Relaxed structures: Li4AgCl5

In Li4AgCl5, every Cl atom was replaced by F, Br or I. Each began in the structure of Li4AgCl5, and the atoms and the lattice relaxed within its symmetry.

Li4AgBr5 (I4/mmm), held on the lattice of Li4AgCl5, relaxed in PBE (VASP):
{"group": "I4/mmm", "cell": {"a": 3.743, "c": 26.564}, "sites": [["Ag", "2a", 0, 0, 0], ["Br", "2b", 0, 0, 0.5], ["Br", "4e", 0, 0, 0.1062], ["Br", "4e", 0, 0, 0.2987], ["Li", "4e", 0, 0, 0.2027], ["Li", "4e", 0, 0, 0.3965]]}
